DyMnGe3 (P63/mmc)

The starting structure is that of PrVGe3 (P63/mmc), with Pr replaced by Dy, and V replaced by Mn.

Method
VASP relaxed the atoms and the lattice in PBE, with PBE PAW potentials (Mn_pv, Ge_d, Dy_3), a 520 eV cutoff, Gaussian smearing of 0.1 eV and 5×5×5 k-points along the computed cell's own vectors. The spins are collinear and spin–orbit coupling is left out, so no moment has an orbital part. An atom's moment is the part within a sphere round it, so the atoms' moments needn't add up to the cell's. In a test, such moments on V to Ni lay typically 0.2 to 0.4 μB from measured ordered moments. In a test, a search of spin orders like the one below ended with antiparallel spins for three in four known antiferromagnets, and with parallel ones for seven in eight ferromagnets.

Computing times, on virtual CPUs of a shared Intel Xeon server
Method | k-points | Work | Runs | Total CPU time
PBE (VASP) | 5×5×5 | 1 cell of 10 atoms, relaxed | 6 | 5.3 h
A total includes any relaxation, mostly from another method's geometry, and further runs for band edges, spin states, other properties or references, whose cells and meshes can differ.

The 4f electrons of Dy are frozen in the core, as in Dy³⁺, so no computed moment includes theirs. By Hund's rules the free ion has 10 μB, from spin and orbit together, and a crystal's field can lower that. The PBE formation energy is against the pure elements, each relaxed by the same method, and has no fitted corrections. In a test on known compounds, such values lay typically 0.05 eV per atom from measured enthalpies, and over 0.18 in one case of ten. It doesn't show whether the crystal is stable against other compounds.

Results
Net spin moment of the 10-atom cell, without the 4f electrons of Dy: PBE gives 3.58 μB
Formation energy: PBE gives −0.349 eV/atom
Volume: PBE gives 18.04 Å³ per atom

In PBE the state given has parallel spins, and no gap or one of under 0.1 eV. Its spins started with sizes of 4 μB on Mn. The crystal was first relaxed from a start with parallel spins, and two other patterns of signs were then tried at that geometry. The first state is the one given. The nearest other had antiparallel spins that cancel, and lay 20 meV per atom of Mn above it. An order that wasn't tried may lie lower. The relaxation kept the symmetry of the atoms and their starting spins. Any distortions of under 0.02 Å were then averaged out.

Structure
The crystal is hexagonal, P63/mmc (No. 194), with a = 6.104 Å, c = 5.591 Å. These and the sites are of the conventional cell, and the computed one has 10 atoms.

Element | Site | Position | Spin moment in PBE, without the 4f electrons of Dy (μB)
Mn | 2a | 0, 0, 0 | 2.08
Ge | 6h | 0.3847, 0.1924, 1/4 | −0.06
Dy | 2c | 1/3, 2/3, 1/4 | −0.06